Crystal record: Au2AgSn6 (C2/m)

The starting structure is a calculated one from the Alexandria database (agm005763552).

Method
r2SCAN: meta-GGA DFT (VASP), gave the structure
PBEsol: plane-wave DFT (GPAW), relaxed for itself
SevenNet-l3i5: machine-learned potential, relaxed for itself

Computing times, on virtual CPUs of a shared Intel Xeon server
Method | k-points | One run
r2SCAN (VASP) | 8×8×4 | not given
r2SCAN (GPAW) | 8×8×4 | 9.8 min on 8 CPUs
PBEsol (GPAW) | 8×8×4 | 3.1 min on 8 CPUs
SCAN+rVV10 (VASP) | 8×8×4 | not given
SevenNet-l3i5 | n/a | under 1 s on 1 CPU
One run is the wall time to compute the 9-atom cell from scratch, at fixed geometry with those k-points, plus any analysis of its bands, orbitals and charges, which differs between methods.

The density of states is a broadened average over interpolated bands, and can be 20% or more from the value at the Fermi level itself.

Structure
Monoclinic, C2/m (No. 12), with a = 12.850 Å, b = 4.214 Å, c = 9.760 Å, β = 124.6°
Ag 2a (0, 0, 0)
Sn 4i (0.0463, 0, 0.682), 4i (0.2604, 0, 0.360), 4i (0.6706, 0, 0.040)
Au 4i (0.5814, 0, 0.282)

Properties
Method | Formation energy (eV/atom) | Volume per atom (Å³) | Density of states at E_F (states/eV per atom)
r2SCAN | 0.043 | 24.17 | 0.40
PBEsol | −0.095 | 23.44 | 0.42
SevenNet-l3i5 | −0.050 | 25.09 | n/a

It has no band gap in r2SCAN.

Stability
At 0 K, SevenNet-l3i5 finds almost no stiffness against one strain. In r2SCAN it is unstable against its elements.